NbMo2TaS8 (P-6m2)

NbMo2TaS8 was modelled from NbMo2ReS8 (P-6m2; itself made from MoS2 by substitution) by replacing Re by Ta.

How was it computed?
We optimised the atoms and lattice with plane-wave PBE+D3(BJ) in GPAW, keeping the symmetry.

Computing times, on virtual CPUs of a shared server
Method | k-points | One run
PBE+D3(BJ) (GPAW) | 11×11×2 | 2.4 min on 8 CPUs
One run is the wall time to compute the 12-atom cell from scratch, at fixed geometry with those k-points, plus any analysis of its bands, orbitals and charges, which differs between methods.

The density of states is a broadened average over interpolated bands, and can be 20% or more from the value at the Fermi level itself. The orbitals' densities at the program's own Fermi level add up to more than the PBE+D3(BJ) density of states. Two such values in three are over 10% too low, and some by half. The formation energy's elemental references include the S8 molecule.

Where are the atoms?
data_NbMo2TaS8
_symmetry_space_group_name_H-M 'P-6m2'
_symmetry_Int_Tables_number 187
_cell_length_a 3.226
_cell_length_b 3.226
_cell_length_c 23.927
_cell_angle_alpha 90
_cell_angle_beta 90
_cell_angle_gamma 120
loop_
_atom_site_label
_atom_site_fract_x
_atom_site_fract_y
_atom_site_fract_z
S1 0.6667 0.3333 0.185
S2 0.3333 0.6667 0.0664
S3 0.6667 0.3333 0.3135
S4 0.3333 0.6667 0.4334
Nb1 0.6667 0.3333 0
Mo1 0.3333 0.6667 0.2492
Ta1 0.6667 0.3333 0.5

What does the calculation predict?
Property | PBE+D3(BJ)
Formation energy (eV/atom) | −1.086
Volume per atom (Å³) | 17.97
Density of states within 0.4 eV of E_F (states/eV per atom) | 0.34

It has no band gap in PBE+D3(BJ), and the states at the Fermi level are mainly Nb d, Ta d and S p.